Relaxed structures: Zr2AlC

In Zr2AlC, a fraction x of the Zr atoms was replaced by Ta. Every composition used one cell of 12 atoms with 6 of these sites, and the atoms and the lattice relaxed.

Zr2AlC (R3m), relaxed in r2SCAN+SOC:
{"group": "R3m", "cell": {"a": 3.306, "c": 22.042}, "sites": [["Al", "3a", 0, 0, 0.4447], ["C", "3a", 0, 0, 0.6123], ["Zr", "3a", 0, 0, 0.0021], ["Zr", "3a", 0, 0, 0.2205]]}

Zr2AlC (R3m), relaxed in HSE03:
{"group": "R3m", "cell": {"a": 3.297, "c": 22.0}, "sites": [["Al", "3a", 0, 0, 0.4447], ["C", "3a", 0, 0, 0.6123], ["Zr", "3a", 0, 0, 0.0017], ["Zr", "3a", 0, 0, 0.2208]]}

Zr5TaAl3C3 (Cm), relaxed in PBEsol:
{"group": "Cm", "cell": {"a": 5.62, "b": 9.735, "c": 7.426, "beta": 104.6}, "sites": [["Al", "2a", 0.0827, 0.5, 0.671], ["Al", "4b", 0.0439, 0.1519, 0.6703], ["C", "2a", 0.3788, 0, 0.1595], ["C", "4b", 0.3904, 0.3357, 0.1593], ["Ta", "2a", 0.0021, 0, 0.0037], ["Zr", "2a", 0.2733, 0.5, 0.3339], ["Zr", "4b", 0.2833, 0.1687, 0.344], ["Zr", "4b", 0.4946, 0.1672, 0.9846]]}

Zr5TaAl3C3 (Cm), relaxed in r2SCAN+SOC:
{"group": "Cm", "cell": {"a": 5.666, "b": 9.817, "c": 7.462, "beta": 104.67}, "sites": [["Al", "2a", 0.0865, 0.5, 0.6715], ["Al", "4b", 0.0422, 0.1498, 0.6707], ["C", "2a", 0.3779, 0, 0.1589], ["C", "4b", 0.3905, 0.336, 0.1584], ["Ta", "2a", 0.0026, 0, 0.0043], ["Zr", "2a", 0.2729, 0.5, 0.3336], ["Zr", "4b", 0.2839, 0.1688, 0.3451], ["Zr", "4b", 0.4942, 0.1673, 0.9839]]}

Zr5TaAl3C3 (Cm), relaxed in HSE03:
{"group": "Cm", "cell": {"a": 5.655, "b": 9.796, "c": 7.45, "beta": 104.67}, "sites": [["Al", "2a", 0.0827, 0.5, 0.671], ["Al", "4b", 0.0438, 0.1517, 0.6703], ["C", "2a", 0.3787, 0, 0.1593], ["C", "4b", 0.3903, 0.3358, 0.159], ["Ta", "2a", 0.0025, 0, 0.0048], ["Zr", "2a", 0.2731, 0.5, 0.3333], ["Zr", "4b", 0.2832, 0.1688, 0.3429], ["Zr", "4b", 0.4949, 0.1673, 0.9858]]}

ZrTaAlC (Cm), relaxed in PBEsol:
{"group": "Cm", "cell": {"a": 5.474, "b": 9.465, "c": 7.357, "beta": 104.32}, "sites": [["Al", "2a", 0.449, 0, 0.338], ["Al", "4b", 0.4446, 0.3344, 0.3361], ["C", "2a", 0.1242, 0.5, 0.8323], ["C", "4b", 0.1039, 0.167, 0.8323], ["Ta", "2a", 0.004, 0, 0.0048], ["Ta", "4b", 0.2188, 0.3316, 0.6609], ["Zr", "2a", 0.2208, 0, 0.6531], ["Zr", "4b", 0.003, 0.3345, 0.0143]]}

ZrTaAlC (Cm), relaxed in r2SCAN+SOC:
{"group": "Cm", "cell": {"a": 5.508, "b": 9.523, "c": 7.388, "beta": 104.35}, "sites": [["Al", "2a", 0.4501, 0, 0.3381], ["Al", "4b", 0.4442, 0.3346, 0.3361], ["C", "2a", 0.1253, 0.5, 0.8325], ["C", "4b", 0.1034, 0.1671, 0.8324], ["Ta", "2a", 0.0037, 0, 0.0048], ["Ta", "4b", 0.2187, 0.3315, 0.6604], ["Zr", "2a", 0.2207, 0, 0.6524], ["Zr", "4b", 0.003, 0.3345, 0.0149]]}

ZrTaAlC (Cm), relaxed in HSE06:
{"group": "Cm", "cell": {"a": 5.497, "b": 9.507, "c": 7.367, "beta": 104.36}, "sites": [["Al", "2a", 0.0503, 0.5, 0.6622], ["Al", "4b", 0.0557, 0.1655, 0.664], ["C", "2a", 0.3756, 0, 0.1671], ["C", "4b", 0.396, 0.333, 0.1673], ["Ta", "2a", 0.4964, 0.5, 0.9956], ["Ta", "4b", 0.2812, 0.1684, 0.3391], ["Zr", "2a", 0.2792, 0.5, 0.3467], ["Zr", "4b", 0.4972, 0.1656, 0.986]]}

ZrTaAlC (Cm), relaxed in HSE03:
{"group": "Cm", "cell": {"a": 5.5, "b": 9.511, "c": 7.374, "beta": 104.35}, "sites": [["Al", "2a", 0.4496, 0, 0.3379], ["Al", "4b", 0.4443, 0.3345, 0.336], ["C", "2a", 0.1244, 0.5, 0.8328], ["C", "4b", 0.104, 0.167, 0.8326], ["Ta", "2a", 0.0036, 0, 0.0042], ["Ta", "4b", 0.2188, 0.3315, 0.661], ["Zr", "2a", 0.2209, 0, 0.6533], ["Zr", "4b", 0.0028, 0.3345, 0.014]]}

ZrTa5Al3C3 (Cm), relaxed in PBEsol:
{"group": "Cm", "cell": {"a": 5.356, "b": 9.265, "c": 7.239, "beta": 104.31}, "sites": [["Al", "2a", 0.4672, 0, 0.3355], ["Al", "4b", 0.4341, 0.3216, 0.3355], ["C", "2a", 0.1055, 0.5, 0.8326], ["C", "4b", 0.1135, 0.1676, 0.8327], ["Ta", "2a", 0.2146, 0, 0.6509], ["Ta", "4b", 0.0025, 0.3336, 0.0082], ["Ta", "4b", 0.2211, 0.3347, 0.659], ["Zr", "2a", 0.0087, 0, 0.0257]]}

ZrTa5Al3C3 (Cm), relaxed in r2SCAN+SOC:
{"group": "Cm", "cell": {"a": 5.378, "b": 9.305, "c": 7.266, "beta": 104.32}, "sites": [["Al", "2a", 0.0271, 0.5, 0.6646], ["Al", "4b", 0.0686, 0.1812, 0.6646], ["C", "2a", 0.3948, 0, 0.1674], ["C", "4b", 0.3864, 0.3324, 0.1672], ["Ta", "2a", 0.2864, 0.5, 0.3511], ["Ta", "4b", 0.2788, 0.1651, 0.3411], ["Ta", "4b", 0.4977, 0.1663, 0.9921], ["Zr", "2a", 0.4903, 0.5, 0.9717]]}

ZrTa5Al3C3 (Cm), relaxed in HSE03:
{"group": "Cm", "cell": {"a": 5.374, "b": 9.297, "c": 7.261, "beta": 104.32}, "sites": [["Al", "2a", 0.0322, 0.5, 0.6647], ["Al", "4b", 0.0662, 0.1786, 0.6647], ["C", "2a", 0.3946, 0, 0.1672], ["C", "4b", 0.3864, 0.3322, 0.167], ["Ta", "2a", 0.2856, 0.5, 0.3491], ["Ta", "4b", 0.2788, 0.1652, 0.3408], ["Ta", "4b", 0.4977, 0.1664, 0.9921], ["Zr", "2a", 0.4912, 0.5, 0.9743]]}

Ta2AlC (Cm), relaxed in r2SCAN:
{"group": "Cm", "cell": {"a": 5.311, "b": 3.067, "c": 7.232, "beta": 104.16}, "sites": [["Al", "2a", 0.4441, 0, 0.3322], ["C", "2a", 0.112, 0.5, 0.8361], ["Ta", "2a", 0.0052, 0, 0.0155], ["Ta", "2a", 0.2182, 0, 0.6548]]}

Ta2AlC (Cm), relaxed in PBEsol:
{"group": "Cm", "cell": {"a": 5.299, "b": 3.06, "c": 7.189, "beta": 104.21}, "sites": [["Al", "2a", 0.4442, 0, 0.3325], ["C", "2a", 0.1119, 0.5, 0.8358], ["Ta", "2a", 0.0049, 0, 0.0147], ["Ta", "2a", 0.2185, 0, 0.6556]]}

Ta2AlC (Cm), relaxed in r2SCAN+SOC:
{"group": "Cm", "cell": {"a": 5.309, "b": 3.065, "c": 7.231, "beta": 104.16}, "sites": [["Al", "2a", 0.056, 0.5, 0.6678], ["C", "2a", 0.388, 0, 0.1639], ["Ta", "2a", 0.2818, 0.5, 0.3453], ["Ta", "2a", 0.4948, 0.5, 0.9845]]}

Ta2AlC (Cm), relaxed in HSE06:
{"group": "Cm", "cell": {"a": 5.308, "b": 3.066, "c": 7.213, "beta": 104.18}, "sites": [["Al", "2a", 0.0559, 0.5, 0.6679], ["C", "2a", 0.388, 0, 0.164], ["Ta", "2a", 0.2815, 0.5, 0.3443], ["Ta", "2a", 0.4951, 0.5, 0.9852]]}

Ta2AlC (Cm), relaxed in HSE03:
{"group": "Cm", "cell": {"a": 5.312, "b": 3.069, "c": 7.216, "beta": 104.19}, "sites": [["Al", "2a", 0.4441, 0, 0.3321], ["C", "2a", 0.112, 0.5, 0.836], ["Ta", "2a", 0.0049, 0, 0.0146], ["Ta", "2a", 0.2186, 0, 0.6558]]}
